Relaxed structures: Sc3BSn

In Sc3BSn, a fraction x of the Sn atoms was replaced by Tl. Every composition used one cell of 10 atoms with 2 of these sites, and the atoms and the lattice relaxed.

Sc6B2TlSn (Fm-3m), relaxed in r2SCAN (VASP):
{"group": "Fm-3m", "cell": {"a": 9.329}, "sites": [["B", "8c", 0.25, 0.25, 0.25], ["Sc", "24d", 0, 0.25, 0.25], ["Sn", "4b", 0, 0, 0.5], ["Tl", "4a", 0, 0, 0]]}

Sc6B2TlSn (Fm-3m), relaxed in LDA (CP2K):
{"group": "Fm-3m", "cell": {"a": 9.126}, "sites": [["B", "8c", 0.25, 0.25, 0.25], ["Sc", "24d", 0, 0.25, 0.25], ["Sn", "4b", 0, 0, 0.5], ["Tl", "4a", 0, 0, 0]]}
